Relaxed structures from a DFT study of interstitial C in RuSi (P213)

They can include metastable forms and reference structures, such as a clean host or a free molecule. Learned potentials proposed many of the starting structures, and made any amorphous part.

A periodic cell (CRu80Si80), relaxed in r2SCAN:
161
Lattice="4.7051 9.4102 9.4102 9.4102 -4.7051 9.4102 4.7051 9.4102 -9.4102" pbc="T T T"
Ru 4.948 9.733 -8.844
Ru 6.497 8.872 -6.526
Si 5.105 7.457 -5.131
Si 7.465 8.983 -4.297
Si 7.47 13.706 -4.281
Ru 5.275 5.273 -4.138
Ru 5.265 9.962 -4.142
Ru 4.148 7.624 -2.908
Ru 8.845 7.62 -2.92
Ru 8.847 12.328 -2.908
Si 6.643 6.649 -2.764
Si 6.643 11.343 -2.76
Si 4.303 5.127 -1.94
Si 8.986 5.114 -1.941
Si 8.991 9.825 -1.942
Si 8.998 14.524 -1.935
Ru 6.501 4.152 -1.786
Ru 6.494 8.85 -1.785
Ru 11.186 8.865 -1.791
Ru 7.627 6.502 -0.562
Ru 12.254 6.511 -0.596
Ru 7.621 11.194 -0.557
Ru 2.98 1.894 -0.534
Si 5.168 2.792 -0.383
Si 5.125 7.48 -0.405
Si 9.823 7.471 -0.411
Si 9.819 12.183 -0.407
Si 12.131 4.208 0.418
Si 2.789 4.314 0.412
Si 7.478 4.302 0.42
Si 7.469 8.995 0.421
Si 12.156 9.001 0.437
Si 7.461 13.686 0.417
C 1.099 2.083 0.464
Ru 9.979 14.655 0.544
Ru 5.278 5.282 0.571
Ru 9.964 5.254 0.574
Ru 5.266 9.973 0.569
Ru 9.97 9.977 0.568
Ru 4.179 2.936 1.826
Ru 8.842 2.91 1.79
Ru 4.14 7.627 1.797
Ru 8.85 7.623 1.795
Ru 13.608 7.556 1.758
Ru 8.838 12.321 1.799
Si 6.642 1.95 1.945
Si 11.357 6.631 1.919
Si 6.641 11.339 1.947
Si 11.344 11.357 1.938
Si 11.328 16.054 1.933
Ru 8.799 16.88 1.867
Si 2.041 1.882 2
Si 6.648 6.652 1.952
Si 4.298 0.41 2.775
Si 13.64 4.992 2.836
Si 4.306 5.134 2.781
Si 8.991 5.118 2.776
Si 9.003 9.821 2.775
Si 13.707 9.816 2.769
Si 8.988 14.527 2.769
Ru 11.187 4.121 2.928
Ru 6.514 4.161 2.928
Ru 11.223 8.838 2.9
Ru 6.488 8.85 2.931
Ru 11.195 13.552 2.916
Ru 7.606 1.796 4.14
Ru 12.327 6.495 4.119
Ru 7.617 11.19 4.149
Ru 12.323 11.191 4.133
Ru 12.318 15.913 4.135
Ru 2.926 1.783 4.179
Ru 12.298 1.76 4.196
Ru 7.625 6.507 4.154
Si 5.13 2.778 4.301
Si 9.809 2.767 4.293
Si 5.114 7.479 4.303
Si 9.825 7.479 4.291
Si 14.541 7.451 4.292
Si 9.823 12.171 4.283
Si 14.523 12.171 4.29
Si 7.459 -0.409 5.112
Si 7.472 4.307 5.127
Si 12.172 4.284 5.127
Si 7.457 9.001 5.149
Si 12.175 8.994 5.117
Si 7.456 13.687 5.125
Si 12.175 13.705 5.114
Ru 9.945 0.573 5.246
Ru 5.266 0.567 5.268
Ru 5.268 5.277 5.274
Ru 9.979 5.278 5.267
Ru 5.258 9.984 5.292
Ru 9.977 9.969 5.263
Ru 14.672 9.97 5.272
Ru 14.665 14.675 5.263
Ru 8.846 -1.779 6.482
Ru 8.846 2.927 6.494
Ru 4.128 7.609 6.497
Ru 8.857 7.622 6.497
Ru 13.542 7.614 6.488
Ru 8.865 12.325 6.477
Ru 13.54 12.319 6.487
Si 6.619 -2.751 6.62
Si 6.636 1.948 6.642
Si 11.357 1.939 6.638
Si 11.341 6.653 6.647
Si 16.044 11.339 6.644
Si 11.342 11.352 6.646
Si 6.639 6.664 6.654
Si 6.663 11.347 6.663
Si 8.982 0.489 7.41
Si 8.995 5.133 7.471
Si 13.699 5.119 7.474
Si 8.979 9.832 7.475
Si 13.691 9.815 7.471
Ru 11.251 -0.49 7.565
Ru 6.494 4.141 7.619
Ru 11.197 4.145 7.62
Ru 15.891 8.831 7.622
Ru 6.505 8.86 7.634
Ru 11.192 8.852 7.626
Ru 15.879 13.538 7.62
Si 9.551 -1.61 8.773
Ru 7.615 1.797 8.849
Ru 7.613 6.497 8.845
Ru 12.321 6.493 8.848
Ru 12.32 11.201 8.847
Ru 17.013 11.167 8.846
Ru 12.341 1.807 8.856
Si 9.818 2.787 8.997
Si 5.068 7.471 9.008
Si 9.809 7.479 8.997
Si 14.52 7.467 9.001
Si 14.518 12.158 8.996
Si 7.475 4.295 9.82
Si 12.171 4.294 9.828
Si 7.434 9.023 9.838
Si 12.168 8.995 9.826
Ru 9.957 0.583 9.949
Ru 9.966 5.27 9.973
Ru 9.976 9.983 9.982
Ru 14.662 9.959 9.976
Ru 8.844 2.913 11.203
Ru 8.835 7.627 11.192
Ru 13.541 7.613 11.204
Si 11.353 1.937 11.357
Si 11.337 6.643 11.352
Si 16.013 11.302 11.395
Si 8.988 5.12 12.174
Si 13.697 5.12 12.185
Si 13.687 9.815 12.183
Ru 11.199 -0.569 12.347
Ru 11.192 4.14 12.33
Ru 11.197 8.844 12.325
Ru 15.895 8.834 12.33
Ru 12.324 1.793 13.555
Ru 12.312 6.491 13.556
Si 9.814 7.471 13.693
Si 14.523 7.46 13.694
Si 12.168 4.291 14.536
Si 13.677 5.07 16.932

A periodic cell (CRu36Si36, charge +4), relaxed in HSE06:
73
Lattice="0 -4.7051 -9.4102 -9.4102 0 4.7051 -4.7051 9.4102 0" pbc="T T T"
Ru -5.262 2.935 -7.625
Si -2.732 -2.8 -7.452
Si -5.11 -4.36 -6.616
Si -4.976 0.564 -6.598
Si -5.098 5.114 -6.647
Ru -7.62 -0.614 -6.463
Ru -2.886 -0.59 -6.485
Ru -7.622 4.135 -6.48
C -5.861 -1.179 -5.816
Ru -6.484 -2.947 -5.296
Ru -1.763 -2.94 -5.256
Ru -6.492 1.81 -5.282
Ru -11.202 1.767 -5.247
Si -9.056 -1.941 -5.099
Si -8.999 2.75 -5.116
Si -4.287 2.797 -5.079
Si -4.133 -1.919 -4.97
Si -11.359 -0.435 -4.28
Si -1.913 -0.409 -4.275
Si -11.373 4.211 -4.267
Si -6.646 4.289 -4.289
Ru -8.798 -4.13 -4.144
Si -6.596 -0.266 -4.122
Ru -8.817 0.549 -4.144
Ru -4.133 0.559 -4.115
Ru -8.853 5.276 -4.137
Ru -4.127 5.259 -4.118
Ru -9.968 -1.801 -2.912
Ru -5.285 -1.814 -2.876
Ru -9.963 2.902 -2.915
Ru -5.293 2.909 -2.904
Ru -5.287 7.601 -2.898
Si -12.151 1.949 -2.771
Si -2.762 1.93 -2.754
Si -7.489 -2.772 -2.719
Si -7.497 1.959 -2.729
Si -7.465 6.616 -2.715
Si -9.82 0.388 -1.94
Si -5.108 0.393 -1.885
Si -9.832 5.098 -1.927
Si -5.122 5.106 -1.936
Ru -7.62 -0.575 -1.759
Ru -12.32 4.127 -1.775
Ru -7.641 4.134 -1.765
Ru -2.923 4.13 -1.766
Ru -2.935 -0.591 -1.746
Ru -11.191 1.767 -0.572
Ru -1.794 1.763 -0.558
Ru -6.501 1.775 -0.541
Si -4.292 2.746 -0.453
Ru -11.186 6.463 -0.542
Ru -6.489 6.472 -0.543
Si -8.993 -1.961 -0.38
Si -9.015 2.749 -0.401
Si -8.999 7.437 -0.379
Si -4.303 7.45 -0.406
Si -6.656 -0.44 0.424
Si -11.354 4.275 0.417
Si -6.631 4.287 0.382
Si -6.664 8.999 0.43
Ru -8.869 0.527 0.565
Ru -4.157 0.597 0.599
Ru -8.827 5.241 0.626
Ru -4.141 5.248 0.601
Ru -9.983 2.899 1.798
Ru -5.311 2.911 1.816
Ru -9.984 7.608 1.799
Si -7.544 1.864 1.89
Si -7.462 6.669 1.924
Si -12.185 6.639 1.955
Si -9.841 0.375 2.785
Si -9.886 5.109 2.768
Ru -12.332 8.831 2.932

A periodic cell (CRu36Si36, charge +3, net moment 1 μB), relaxed in HSE06:
73
Lattice="0 -4.7051 -9.4102 -9.4102 0 4.7051 -4.7051 9.4102 0" pbc="T T T"
Ru -5.272 2.929 -7.62
Si -2.737 -2.794 -7.456
Si -5.112 -4.358 -6.623
Si -4.982 0.54 -6.588
Si -5.102 5.112 -6.644
Ru -7.623 -0.624 -6.474
Ru -2.889 -0.584 -6.486
Ru -7.625 4.135 -6.479
C -5.827 -1.153 -5.798
Ru -6.498 -2.952 -5.303
Ru -1.768 -2.936 -5.264
Ru -11.198 1.767 -5.253
Ru -6.492 1.806 -5.273
Si -9.048 -1.952 -5.099
Si -8.999 2.754 -5.11
Si -4.287 2.793 -5.078
Si -4.156 -1.904 -4.967
Si -11.354 -0.429 -4.281
Si -1.916 -0.411 -4.276
Si -11.364 4.233 -4.277
Si -6.647 4.294 -4.288
Ru -8.809 -4.141 -4.141
Si -6.59 -0.278 -4.145
Ru -8.812 0.552 -4.131
Ru -4.112 0.58 -4.093
Ru -8.843 5.284 -4.134
Ru -4.13 5.259 -4.116
Ru -9.966 -1.797 -2.914
Ru -5.28 -1.815 -2.875
Ru -9.968 2.909 -2.92
Ru -5.293 2.911 -2.905
Ru -5.288 7.604 -2.9
Si -12.154 1.954 -2.77
Si -7.491 -2.778 -2.722
Si -2.757 1.939 -2.745
Si -7.494 1.959 -2.731
Si -7.459 6.617 -2.718
Si -9.818 0.39 -1.937
Si -5.11 0.391 -1.888
Si -9.83 5.101 -1.928
Si -5.118 5.104 -1.931
Ru -7.624 -0.584 -1.76
Ru -12.325 4.127 -1.773
Ru -7.639 4.135 -1.768
Ru -2.922 4.127 -1.764
Ru -2.937 -0.593 -1.747
Ru -11.191 1.768 -0.574
Ru -1.79 1.762 -0.556
Ru -6.502 1.767 -0.547
Ru -11.187 6.463 -0.542
Ru -6.485 6.467 -0.541
Si -8.994 -1.965 -0.383
Si -9.015 2.75 -0.404
Si -4.294 2.749 -0.44
Si -9 7.438 -0.379
Si -4.302 7.45 -0.399
Si -6.656 -0.441 0.423
Si -11.356 4.275 0.418
Si -6.641 4.285 0.383
Si -6.662 8.996 0.43
Ru -8.869 0.528 0.562
Ru -4.157 0.59 0.594
Ru -8.833 5.243 0.62
Ru -4.14 5.255 0.607
Ru -9.982 2.899 1.793
Ru -5.319 2.897 1.802
Ru -9.983 7.607 1.799
Si -7.544 1.859 1.886
Si -7.468 6.664 1.929
Si -12.18 6.634 1.952
Si -9.842 0.376 2.782
Si -9.867 5.105 2.776
Ru -12.34 8.822 2.928

A periodic cell (CRu36Si36, charge +2), relaxed in HSE06:
73
Lattice="0 -4.7051 -9.4102 -9.4102 0 4.7051 -4.7051 9.4102 0" pbc="T T T"
Ru -5.307 2.991 -7.599
Si -2.787 -2.725 -7.478
Si -5.117 -4.249 -6.678
Si -5.131 0.412 -6.636
Si -5.201 5.21 -6.581
Ru -7.635 -0.543 -6.497
Ru -2.937 -0.546 -6.499
Ru -7.642 4.173 -6.491
Ru -6.509 -2.911 -5.27
Ru -1.818 -2.869 -5.262
Ru -11.163 1.772 -5.33
Ru -6.5 1.816 -5.304
Si -9.008 -1.882 -5.128
Si -4.317 -1.914 -5.124
Si -8.985 2.783 -5.122
Si -4.302 2.778 -5.087
Si -11.256 4.269 -4.431
Si -11.357 -0.411 -4.323
Si -6.65 -0.375 -4.307
Si -1.952 -0.372 -4.312
Si -6.664 4.327 -4.293
Ru -8.872 -4.107 -4.091
Ru -8.832 0.6 -4.137
Ru -4.141 0.595 -4.147
Ru -8.849 5.308 -4.138
Ru -4.151 5.309 -4.141
C -12.902 3.482 -3.582
Ru -9.992 -1.761 -2.926
Ru -5.286 -1.757 -2.935
Ru -9.951 2.946 -2.916
Ru -5.289 2.937 -2.937
Ru -5.287 7.663 -2.938
Si -7.469 -2.694 -2.781
Si -12.049 1.858 -2.842
Si -7.475 1.977 -2.762
Si -2.778 1.965 -2.768
Si -7.473 6.679 -2.762
Si -5.125 0.436 -1.953
Si -5.149 5.112 -1.96
Si -9.806 0.422 -1.932
Si -9.8 5.158 -1.941
Ru -7.632 -0.546 -1.785
Ru -2.931 -0.542 -1.797
Ru -2.937 4.147 -1.791
Ru -12.39 4.184 -1.782
Ru -7.605 4.182 -1.778
Ru -11.213 1.812 -0.608
Ru -6.492 1.805 -0.586
Ru -1.771 1.808 -0.574
Ru -11.212 6.494 -0.582
Ru -6.459 6.536 -0.579
Si -4.229 7.37 -0.524
Si -9.016 -1.901 -0.411
Si -9.007 2.803 -0.424
Si -4.315 2.787 -0.413
Si -9.019 7.499 -0.429
Si -6.66 -0.37 0.391
Si -11.359 4.322 0.432
Si -6.649 4.33 0.404
Si -6.697 9.018 0.386
Ru -8.856 0.614 0.544
Ru -4.139 0.606 0.557
Ru -8.848 5.306 0.557
Ru -4.153 5.266 0.561
Ru -9.997 2.943 1.766
Ru -5.301 2.929 1.783
Ru -9.994 7.664 1.753
Si -7.486 1.971 1.925
Si -12.172 6.68 1.9
Si -7.517 6.677 1.926
Si -9.846 0.438 2.732
Si -9.82 5.125 2.738
Ru -12.337 8.883 2.873

A periodic cell (CRu36Si36), relaxed in HSE06:
73
Lattice="0 -4.7051 -9.4102 -9.4102 0 4.7051 -4.7051 9.4102 0" pbc="T T T"
Ru -5.323 2.756 -7.555
Si -2.755 -2.795 -7.49
Si -5.134 -4.31 -6.634
Si -5.104 0.389 -6.643
Si -5.176 4.973 -6.582
Ru -2.881 -0.599 -6.502
Ru -7.583 -0.521 -6.547
Ru -7.644 4.096 -6.464
Ru -1.775 -2.945 -5.302
Si -9.258 -1.648 -5.346
Ru -11.197 1.765 -5.281
Ru -6.421 -2.834 -5.248
Ru -6.5 1.739 -5.216
Si -4.244 -1.934 -5.087
Si -4.306 2.726 -5.123
Si -9.017 2.753 -5.096
Si -11.363 -0.423 -4.283
Si -6.648 -0.443 -4.294
Si -1.924 -0.42 -4.293
Si -11.387 4.304 -4.289
Si -6.653 4.268 -4.283
C -8.297 -2.65 -4.243
Ru -4.113 0.545 -4.139
Ru -8.869 0.552 -4.139
Ru -13.87 5.024 -4.134
Ru -4.132 5.247 -4.134
Ru -8.823 5.273 -4.121
Ru -9.92 -1.886 -2.962
Ru -5.246 -1.789 -2.889
Ru -9.991 2.909 -2.924
Ru -5.267 2.895 -2.919
Ru -5.279 7.595 -2.935
Si -12.188 1.93 -2.774
Si -7.46 1.913 -2.76
Si -2.776 1.939 -2.784
Si -7.459 6.633 -2.759
Si -7.376 -2.824 -2.697
Si -9.815 0.381 -1.93
Si -5.1 0.395 -1.93
Si -9.803 5.085 -1.929
Si -5.106 5.085 -1.942
Ru -2.912 -0.592 -1.772
Ru -12.335 4.129 -1.808
Ru -7.618 4.102 -1.787
Ru -2.923 4.13 -1.79
Ru -7.636 -0.593 -1.744
Ru -11.188 1.763 -0.583
Ru -6.481 1.758 -0.57
Ru -1.841 1.779 -0.61
Ru -6.478 6.434 -0.581
Ru -11.19 6.455 -0.545
Si -8.986 -1.983 -0.405
Si -8.991 2.735 -0.422
Si -4.291 2.739 -0.419
Si -8.998 7.452 -0.414
Si -4.336 7.457 -0.386
Si -6.655 -0.418 0.437
Si -11.366 4.263 0.393
Si -6.641 4.264 0.4
Si -6.675 8.915 0.42
Ru -8.838 5.266 0.536
Ru -4.13 0.54 0.58
Ru -8.838 0.567 0.601
Ru -4.115 5.238 0.562
Ru -9.978 2.915 1.762
Ru -5.255 2.898 1.765
Ru -9.976 7.604 1.777
Si -12.193 6.656 1.948
Si -7.445 1.928 1.954
Si -7.497 6.599 1.977
Si -9.84 5.174 2.687
Si -9.832 0.347 2.814
Ru -12.317 8.834 2.94

A periodic cell (CRu36Si36, charge +4), relaxed in DD-RSH-CAM:
73
Lattice="0 -4.7051 -9.4102 -9.4102 0 4.7051 -4.7051 9.4102 0" pbc="T T T"
Ru -5.257 2.93 -7.62
Si -2.734 -2.796 -7.454
Si -5.113 -4.36 -6.619
Si -4.979 0.557 -6.591
Si -5.101 5.116 -6.648
Ru -7.621 -0.61 -6.468
Ru -2.88 -0.581 -6.489
Ru -7.619 4.142 -6.483
C -5.848 -1.174 -5.797
Ru -6.49 -2.96 -5.299
Ru -1.767 -2.936 -5.25
Ru -6.493 1.817 -5.274
Ru -11.206 1.771 -5.245
Si -9.053 -1.937 -5.103
Si -8.998 2.753 -5.117
Si -4.285 2.799 -5.081
Si -4.133 -1.91 -4.969
Si -11.356 -0.436 -4.276
Si -1.912 -0.412 -4.273
Si -11.374 4.207 -4.268
Si -6.647 4.286 -4.285
Ru -8.803 -4.134 -4.151
Ru -8.823 0.549 -4.151
Si -6.59 -0.263 -4.123
Ru -4.129 0.564 -4.111
Ru -8.859 5.273 -4.143
Ru -4.134 5.255 -4.124
Ru -9.958 -1.809 -2.907
Ru -5.277 -1.822 -2.869
Ru -9.96 2.897 -2.912
Ru -5.287 2.903 -2.895
Ru -5.282 7.594 -2.893
Si -12.156 1.947 -2.77
Si -2.76 1.93 -2.753
Si -7.487 -2.774 -2.722
Si -7.498 1.955 -2.731
Si -7.466 6.615 -2.718
Si -9.822 0.388 -1.942
Si -5.111 0.393 -1.885
Si -9.836 5.098 -1.928
Si -5.124 5.106 -1.933
Ru -7.613 -0.568 -1.764
Ru -12.319 4.133 -1.778
Ru -7.639 4.141 -1.769
Ru -2.918 4.135 -1.769
Ru -2.931 -0.586 -1.748
Ru -11.193 1.774 -0.57
Ru -1.795 1.767 -0.554
Ru -6.505 1.778 -0.536
Si -4.292 2.749 -0.453
Ru -11.191 6.466 -0.536
Ru -6.492 6.474 -0.537
Si -8.991 -1.959 -0.384
Si -9.012 2.751 -0.402
Si -8.996 7.438 -0.38
Si -4.303 7.45 -0.409
Si -6.657 -0.442 0.427
Si -11.355 4.271 0.419
Si -6.632 4.285 0.384
Si -6.665 8.997 0.436
Ru -8.876 0.523 0.555
Ru -4.163 0.596 0.593
Ru -8.834 5.237 0.62
Ru -4.146 5.246 0.595
Ru -9.977 2.892 1.801
Ru -5.311 2.905 1.812
Ru -9.977 7.602 1.803
Si -7.545 1.863 1.888
Si -7.463 6.666 1.926
Si -12.185 6.637 1.952
Si -9.844 0.375 2.783
Si -9.886 5.107 2.769
Ru -12.331 8.833 2.925

A periodic cell (CRu36Si36, charge +3, net moment 1 μB), relaxed in DD-RSH-CAM:
73
Lattice="0 -4.7051 -9.4102 -9.4102 0 4.7051 -4.7051 9.4102 0" pbc="T T T"
Ru -5.266 2.923 -7.615
Si -2.739 -2.793 -7.456
Si -5.113 -4.354 -6.623
Si -4.984 0.538 -6.586
Si -5.104 5.113 -6.644
Ru -7.622 -0.615 -6.483
Ru -2.881 -0.578 -6.49
Ru -7.62 4.143 -6.482
C -5.827 -1.154 -5.798
Ru -6.506 -2.956 -5.298
Ru -1.771 -2.932 -5.256
Ru -6.495 1.812 -5.269
Ru -11.204 1.769 -5.248
Si -9.045 -1.948 -5.102
Si -8.998 2.756 -5.111
Si -4.287 2.795 -5.08
Si -4.157 -1.901 -4.968
Si -11.352 -0.431 -4.278
Si -1.915 -0.413 -4.274
Si -11.363 4.228 -4.275
Si -6.647 4.291 -4.287
Ru -8.813 -4.145 -4.146
Si -6.588 -0.278 -4.145
Ru -8.818 0.549 -4.137
Ru -4.114 0.576 -4.097
Ru -8.847 5.279 -4.141
Ru -4.136 5.254 -4.121
Ru -9.959 -1.806 -2.909
Ru -5.277 -1.822 -2.867
Ru -9.965 2.903 -2.914
Ru -5.29 2.907 -2.899
Ru -5.284 7.597 -2.896
Si -12.157 1.952 -2.77
Si -7.491 -2.779 -2.724
Si -2.76 1.937 -2.747
Si -7.495 1.957 -2.732
Si -7.463 6.616 -2.719
Si -9.82 0.389 -1.938
Si -5.111 0.391 -1.888
Si -9.832 5.103 -1.928
Si -5.121 5.105 -1.929
Ru -7.615 -0.576 -1.764
Ru -12.32 4.133 -1.776
Ru -7.635 4.142 -1.771
Ru -2.917 4.133 -1.768
Ru -2.929 -0.588 -1.75
Ru -11.194 1.774 -0.569
Ru -1.794 1.767 -0.552
Ru -6.506 1.77 -0.541
Ru -11.192 6.466 -0.534
Ru -6.49 6.473 -0.535
Si -8.992 -1.962 -0.385
Si -9.014 2.753 -0.404
Si -4.294 2.751 -0.443
Si -8.999 7.441 -0.38
Si -4.301 7.452 -0.401
Si -6.655 -0.442 0.426
Si -11.354 4.272 0.42
Si -6.639 4.284 0.386
Si -6.661 8.995 0.434
Ru -8.875 0.524 0.554
Ru -4.159 0.587 0.588
Ru -8.838 5.239 0.614
Ru -4.144 5.252 0.598
Ru -9.98 2.891 1.798
Ru -5.314 2.888 1.801
Ru -9.978 7.602 1.804
Si -7.545 1.86 1.885
Si -7.469 6.664 1.929
Si -12.182 6.633 1.951
Si -9.843 0.376 2.782
Si -9.87 5.105 2.776
Ru -12.334 8.829 2.923

A periodic cell (CRu36Si36, charge +2), relaxed in DD-RSH-CAM:
73
Lattice="0 -4.7051 -9.4102 -9.4102 0 4.7051 -4.7051 9.4102 0" pbc="T T T"
Ru -5.302 2.977 -7.59
Si -2.788 -2.727 -7.48
Si -5.119 -4.246 -6.677
Si -5.133 0.412 -6.634
Si -5.2 5.209 -6.582
Ru -7.63 -0.534 -6.504
Ru -2.931 -0.541 -6.505
Ru -7.636 4.179 -6.496
Ru -6.516 -2.903 -5.266
Ru -1.822 -2.867 -5.258
Ru -11.171 1.778 -5.329
Ru -6.503 1.821 -5.299
Si -9.008 -1.875 -5.13
Si -4.317 -1.914 -5.126
Si -8.985 2.785 -5.122
Si -4.298 2.782 -5.089
Si -11.25 4.274 -4.431
Si -11.355 -0.414 -4.322
Si -6.65 -0.376 -4.306
Si -1.951 -0.374 -4.311
Si -6.662 4.325 -4.291
Ru -4.145 0.59 -4.155
Ru -8.874 -4.109 -4.102
Ru -8.838 0.597 -4.141
Ru -8.85 5.302 -4.147
Ru -4.157 5.306 -4.147
C -12.901 3.482 -3.582
Ru -9.987 -1.768 -2.92
Ru -5.28 -1.762 -2.931
Ru -9.953 2.942 -2.907
Ru -5.285 2.927 -2.934
Ru -5.282 7.656 -2.935
Si -7.47 -2.696 -2.784
Si -12.05 1.851 -2.838
Si -7.479 1.976 -2.761
Si -2.782 1.965 -2.768
Si -7.474 6.676 -2.761
Si -5.126 0.437 -1.953
Si -5.154 5.111 -1.96
Si -9.806 0.422 -1.93
Si -9.798 5.159 -1.942
Ru -7.626 -0.54 -1.789
Ru -2.925 -0.536 -1.802
Ru -12.379 4.191 -1.784
Ru -7.595 4.186 -1.78
Ru -2.935 4.156 -1.794
Ru -11.217 1.814 -0.599
Ru -6.497 1.807 -0.58
Ru -1.777 1.81 -0.569
Ru -11.216 6.494 -0.578
Ru -6.46 6.545 -0.572
Si -4.233 7.373 -0.53
Si -9.014 -1.899 -0.414
Si -9.006 2.806 -0.425
Si -4.314 2.789 -0.415
Si -9.018 7.501 -0.429
Si -6.659 -0.373 0.392
Si -11.358 4.321 0.438
Si -6.648 4.331 0.406
Si -6.692 9.014 0.389
Ru -8.859 0.609 0.541
Ru -4.141 0.601 0.55
Ru -8.855 5.301 0.552
Ru -4.157 5.263 0.557
Ru -9.996 2.935 1.773
Ru -5.295 2.925 1.787
Ru -9.991 7.66 1.758
Si -7.488 1.973 1.924
Si -12.174 6.679 1.896
Si -7.521 6.676 1.925
Si -9.849 0.439 2.732
Si -9.824 5.126 2.739
Ru -12.332 8.889 2.869

A periodic cell (CRu36Si36), relaxed in DD-RSH-CAM:
73
Lattice="0 -4.7051 -9.4102 -9.4102 0 4.7051 -4.7051 9.4102 0" pbc="T T T"
Si -2.756 -2.792 -7.492
Ru -5.317 2.751 -7.549
Si -5.136 -4.308 -6.637
Si -5.105 0.39 -6.642
Si -5.175 4.979 -6.585
Ru -2.878 -0.591 -6.508
Ru -7.581 -0.518 -6.542
Ru -7.639 4.104 -6.468
Ru -1.782 -2.942 -5.297
Si -9.272 -1.633 -5.343
Ru -11.199 1.771 -5.278
Ru -6.423 -2.836 -5.244
Ru -6.505 1.743 -5.21
Si -4.247 -1.931 -5.089
Si -4.304 2.729 -5.124
Si -9.017 2.76 -5.099
Si -11.364 -0.424 -4.271
Si -6.648 -0.439 -4.286
Si -1.925 -0.426 -4.295
Si -11.384 4.3 -4.29
Si -6.651 4.265 -4.283
C -8.302 -2.646 -4.243
Ru -4.123 0.538 -4.148
Ru -8.879 0.554 -4.147
Ru -13.86 5.018 -4.15
Ru -4.138 5.239 -4.142
Ru -8.833 5.27 -4.127
Ru -9.913 -1.894 -2.942
Ru -5.242 -1.797 -2.883
Ru -9.986 2.903 -2.918
Ru -5.26 2.885 -2.911
Ru -5.275 7.587 -2.929
Si -12.19 1.93 -2.775
Si -7.461 1.912 -2.758
Si -2.777 1.933 -2.784
Si -7.46 6.63 -2.761
Si -7.378 -2.828 -2.689
Si -9.82 0.38 -1.93
Si -5.103 0.394 -1.928
Si -9.806 5.086 -1.928
Si -5.105 5.084 -1.942
Ru -2.904 -0.586 -1.773
Ru -12.329 4.139 -1.813
Ru -7.612 4.108 -1.792
Ru -2.915 4.133 -1.789
Ru -7.629 -0.586 -1.745
Ru -11.193 1.767 -0.58
Ru -6.484 1.766 -0.561
Ru -1.843 1.776 -0.602
Ru -6.478 6.442 -0.575
Ru -11.192 6.461 -0.535
Si -8.984 -1.982 -0.406
Si -8.991 2.737 -0.424
Si -4.292 2.743 -0.42
Si -8.993 7.45 -0.415
Si -4.329 7.457 -0.395
Si -6.653 -0.419 0.44
Si -11.364 4.257 0.394
Si -6.641 4.262 0.403
Si -6.676 8.911 0.423
Ru -8.841 5.257 0.532
Ru -4.135 0.539 0.572
Ru -8.844 0.563 0.589
Ru -4.123 5.237 0.552
Ru -9.975 2.906 1.766
Ru -5.252 2.894 1.77
Ru -9.963 7.599 1.78
Si -12.19 6.653 1.943
Si -7.447 1.925 1.953
Si -7.498 6.6 1.976
Si -9.843 5.175 2.685
Si -9.834 0.346 2.803
Ru -12.309 8.837 2.924
